Relaxed structures: NbW2

One point defect at a time was put into NbW2: Nb vacancy; W-on-Nb antisite; W vacancy. The perfect cell has 27 atoms. Its lattice was held, and the atoms relaxed.

A neutral Nb vacancy in NbW2 (I4/mmm), 27-atom cell, relaxed in PBE (VASP):
{"group": "I4/mmm", "cell": {"a": 9.65, "c": 9.688}, "sites": [["Nb", "8h", 0.1679, 0.1679, 0.5], ["Nb", "8i", 0, 0.3334, 0], ["W", "4e", 0, 0, 0.3284], ["W", "16m", 0.1644, 0.1644, 0.1692], ["W", "16n", 0, 0.3326, 0.3292]]}

A neutral W-on-Nb antisite in NbW2 (I4/mmm), 27-atom cell, relaxed in PBE (VASP):
{"group": "I4/mmm", "cell": {"a": 9.65, "c": 9.688}, "sites": [["Nb", "8h", 0.1667, 0.1667, 0.5], ["Nb", "8i", 0, 0.3329, 0], ["W", "2a", 0, 0, 0], ["W", "4e", 0, 0, 0.3296], ["W", "16m", 0.1657, 0.1657, 0.1687], ["W", "16n", 0, 0.3332, 0.33]]}
